Relaxed structures: Ca9Bi3N2

One point defect at a time was put into Ca9Bi3N2: N vacancy; Ca vacancy (13-fold site); C interstitial. The perfect cell has 28 atoms. Its lattice was held, and the atoms relaxed.

Ca9Bi3N2 (P-3m1), relaxed in r2SCAN (our DFT code):
{"group": "P-3m1", "cell": {"a": 6.994, "c": 8.579}, "sites": [["Bi", "1a", 0, 0, 0], ["Bi", "2d", "1/3", "2/3", 0.6645], ["Ca", "3e", 0, 0.5, 0], ["Ca", "6i", 0.1734, 0.3467, 0.3237], ["N", "2d", "1/3", "2/3", 0.1665]]}

Ca9Bi3N2 (P-3m1), relaxed in PBEsol (our DFT code):
{"group": "P-3m1", "cell": {"a": 6.934, "c": 8.502}, "sites": [["Bi", "1a", 0, 0, 0], ["Bi", "2d", "1/3", "2/3", 0.3351], ["Ca", "3e", 0, 0.5, 0], ["Ca", "6i", 0.1732, 0.3463, 0.6759], ["N", "2d", "1/3", "2/3", 0.8331]]}

Ca9Bi3N2 (P-3m1), relaxed in LDA (CP2K):
{"group": "P-3m1", "cell": {"a": 6.866, "c": 8.418}, "sites": [["Bi", "1a", 0, 0, 0], ["Bi", "2d", "1/3", "2/3", 0.6653], ["Ca", "3e", 0, 0.5, 0], ["Ca", "6i", 0.1724, 0.3448, 0.3252], ["N", "2d", "1/3", "2/3", 0.1669]]}

A neutral N vacancy in Ca9Bi3N2 (P-3m1), 28-atom cell, relaxed in r2SCAN (our DFT code):
27
Lattice="6.9944 0 0 -3.4972 6.0573 0 0 0 17.158" pbc="T T T"
Ca 0 2.018 2.872
Bi 3.497 2.019 2.863
Ca -1.75 5.048 2.872
Ca 1.75 5.048 2.872
Bi 0 4.038 5.731
Ca 1.816 1.048 5.828
Ca 5.178 1.048 5.828
Ca 3.497 3.96 5.828
N 3.497 2.019 7.188
Bi 0 0 8.598
Ca 3.497 0.001 8.585
Ca 1.749 3.028 8.585
Ca 5.245 3.028 8.585
N 0 4.038 10.012
Ca 0 2.101 11.347
Ca -1.678 5.007 11.347
Ca 1.678 5.007 11.347
Bi 3.497 2.019 11.453
Ca 1.81 1.045 14.328
Ca 5.184 1.045 14.328
Bi 0 4.038 14.276
Ca 3.497 3.967 14.328
N 3.497 2.019 15.69
Bi 0 0 17.131
Ca 3.497 0.069 17.091
Ca 1.808 2.994 17.091
Ca 5.186 2.994 17.091

A neutral N vacancy in Ca9Bi3N2 (P-3m1), 28-atom cell, relaxed in PBEsol (our DFT code):
27
Lattice="6.9336 0 0 -3.4668 6.0047 0 0 0 17.0038" pbc="T T T"
Ca 0 2 2.845
Bi 3.467 2.002 2.839
Ca -1.735 5.005 2.845
Ca 1.735 5.005 2.845
Bi 0 4.003 5.682
Ca 1.8 1.039 5.769
Ca 5.134 1.039 5.769
Ca 3.467 3.927 5.769
N 3.467 2.002 7.119
Bi 0 0 8.518
Ca 3.467 0.001 8.507
Ca 1.734 3.002 8.507
Ca 5.2 3.002 8.507
N 0 4.003 9.925
Ca 0 2.081 11.249
Ca -1.665 4.964 11.249
Ca 1.665 4.964 11.249
Bi 3.467 2.002 11.347
Ca 1.792 1.035 14.2
Ca 5.141 1.035 14.2
Ca 3.467 3.935 14.2
Bi 0 4.003 14.151
N 3.467 2.002 15.55
Ca 3.467 0.067 16.941
Ca 1.791 2.969 16.941
Ca 5.142 2.969 16.941
Bi 0 0 16.977

A neutral N vacancy in Ca9Bi3N2 (P-3m1), 28-atom cell, relaxed in LDA (CP2K):
27
Lattice="6.866 0 0 -3.433 5.9461 0 0 0 16.8355" pbc="T T T"
Ca 0 1.981 2.818
Bi 3.433 1.982 2.81
Ca -1.717 4.955 2.818
Ca 1.717 4.955 2.818
Bi 0 3.964 5.63
Ca 1.775 1.025 5.705
Ca 5.091 1.025 5.705
Ca 3.433 3.897 5.705
N 3.433 1.982 7.047
Bi 0 0 8.434
Ca 3.433 0 8.424
Ca -1.717 2.973 8.424
Ca 1.717 2.973 8.424
N 0 3.964 9.827
Ca 0 2.05 11.146
Ca -1.657 4.921 11.146
Ca 1.657 4.921 11.146
Bi 3.433 1.982 11.232
Bi 0 3.964 14.013
Ca 1.768 1.021 14.052
Ca 5.098 1.021 14.052
Ca 3.433 3.905 14.052
N 3.433 1.982 15.397
Bi 0 0 16.807
Ca 3.433 0.059 16.778
Ca 1.768 2.943 16.778
Ca 5.098 2.943 16.778

A neutral Ca vacancy (13-fold site) in Ca9Bi3N2 (P-3m1), 28-atom cell, relaxed in r2SCAN (our DFT code):
27
Lattice="6.9944 0 0 -3.4972 6.0573 0 0 0 17.158" pbc="T T T"
Ca 3.321 0.022 0.239
Ca 5.139 3.171 0.239
N 0.106 3.977 1.311
Ca -0.069 2.192 2.782
Ca 1.565 5.022 2.782
Bi 3.481 2.028 2.899
Ca 1.927 0.966 5.614
Ca 3.624 3.905 5.614
Ca 5.264 0.999 5.827
Bi 0.084 3.99 5.796
N 3.541 1.994 7.122
Ca -1.736 3.029 8.545
Ca 1.776 3.013 8.485
Ca 0.006 6.046 8.545
Bi -3.464 6.038 8.606
N 0.012 4.031 10.007
Ca 0.013 2.097 11.35
Ca 1.687 4.998 11.35
Bi 3.506 2.014 11.443
Ca -1.662 4.998 11.351
Bi -0.019 4.049 14.224
Ca 1.82 1.037 14.423
Ca 3.509 3.963 14.423
Ca 5.165 1.056 14.519
N 3.458 2.042 15.732
Bi 6.914 0.047 17.091
Ca 1.674 3.071 17.111

A neutral Ca vacancy (13-fold site) in Ca9Bi3N2 (P-3m1), 28-atom cell, relaxed in PBEsol (our DFT code):
27
Lattice="6.9336 0 0 -3.4668 6.0047 0 0 0 17.0038" pbc="T T T"
Ca 3.3 0.021 0.218
Ca 5.098 3.137 0.218
N 0.104 3.943 1.302
Ca -0.07 2.174 2.753
Ca 1.549 4.979 2.753
Bi 3.446 2.014 2.877
Ca 1.905 0.964 5.582
Ca 3.584 3.873 5.582
Bi 0.087 3.953 5.735
Ca 5.209 0.996 5.769
N 3.51 1.977 7.053
Ca 1.762 2.986 8.423
Ca -1.717 2.999 8.473
Bi -3.432 5.984 8.509
Ca 0.011 5.992 8.473
N 0.015 3.994 9.921
Bi 3.477 1.996 11.341
Ca 0.013 2.075 11.254
Ca -1.648 4.955 11.253
Ca 1.677 4.956 11.254
Bi -0.02 4.015 14.109
Ca 1.8 1.029 14.287
Ca 3.476 3.932 14.287
Ca 5.121 1.046 14.374
N 3.431 2.022 15.586
Bi 6.849 0.049 16.952
Ca 1.665 3.042 16.958

A neutral Ca vacancy (13-fold site) in Ca9Bi3N2 (P-3m1), 28-atom cell, relaxed in LDA (CP2K):
27
Lattice="6.866 0 0 -3.433 5.9461 0 0 0 16.8355" pbc="T T T"
Ca 3.237 0.042 0.237
Ca 5.015 3.122 0.237
N 0.089 3.913 1.301
Ca -0.073 2.145 2.736
Ca 1.539 4.937 2.736
Bi 3.411 1.994 2.848
Ca 1.903 0.932 5.497
Ca 3.577 3.832 5.497
Ca 5.189 0.968 5.726
Bi 0.099 3.907 5.68
N 3.487 1.951 6.976
Ca 1.748 2.955 8.328
Ca -1.698 2.971 8.393
Bi -3.391 5.922 8.427
Ca 0.011 5.931 8.393
N 0.019 3.953 9.82
Ca 0.016 2.043 11.151
Bi 3.445 1.975 11.225
Ca -1.637 4.909 11.15
Ca 1.672 4.911 11.151
Bi -0.024 3.978 13.969
Ca 1.774 1.012 14.133
Ca 3.444 3.904 14.133
Ca 5.078 1.033 14.239
N 3.388 2.008 15.443
Bi 6.771 0.055 16.783
Ca 1.621 3.028 16.761

A neutral C interstitial in Ca9Bi3N2 (P-3m1), 28-atom cell, relaxed in r2SCAN (our DFT code):
{"group": "P-3m1", "cell": {"a": 6.994, "c": 17.158}, "sites": [["Bi", "2c", 0, 0, 0.2547], ["Bi", "2d", "1/3", "2/3", 0.086], ["Bi", "2d", "1/3", "2/3", 0.5809], ["C", "1a", 0, 0, 0], ["Ca", "6i", 0.0029, 0.5015, 0.7545], ["Ca", "6i", 0.1669, 0.3338, 0.9179], ["Ca", "6i", 0.1736, 0.3472, 0.4101], ["N", "2d", "1/3", "2/3", 0.3343], ["N", "2d", "1/3", "2/3", 0.8292]]}

A neutral C interstitial in Ca9Bi3N2 (P-3m1), 28-atom cell, relaxed in PBEsol (our DFT code):
{"group": "P-3m1", "cell": {"a": 6.934, "c": 17.004}, "sites": [["Bi", "2c", 0, 0, 0.2541], ["Bi", "2d", "1/3", "2/3", 0.0857], ["Bi", "2d", "1/3", "2/3", 0.5811], ["C", "1a", 0, 0, 0], ["Ca", "6i", 0.0029, 0.5014, 0.7542], ["Ca", "6i", 0.167, 0.334, 0.9177], ["Ca", "6i", 0.1734, 0.3468, 0.4104], ["N", "2d", "1/3", "2/3", 0.3346], ["N", "2d", "1/3", "2/3", 0.8292]]}

A neutral C interstitial in Ca9Bi3N2 (P-3m1), 28-atom cell, relaxed in LDA (CP2K):
{"group": "P-3m1", "cell": {"a": 6.866, "c": 16.835}, "sites": [["Bi", "2c", 0, 0, 0.254], ["Bi", "2d", "1/3", "2/3", 0.0857], ["Bi", "2d", "1/3", "2/3", 0.5813], ["C", "1a", 0, 0, 0], ["Ca", "6i", 0.0021, 0.5011, 0.754], ["Ca", "6i", 0.1672, 0.3343, 0.9176], ["Ca", "6i", 0.1725, 0.3449, 0.411], ["N", "2d", "1/3", "2/3", 0.3345], ["N", "2d", "1/3", "2/3", 0.8293]]}
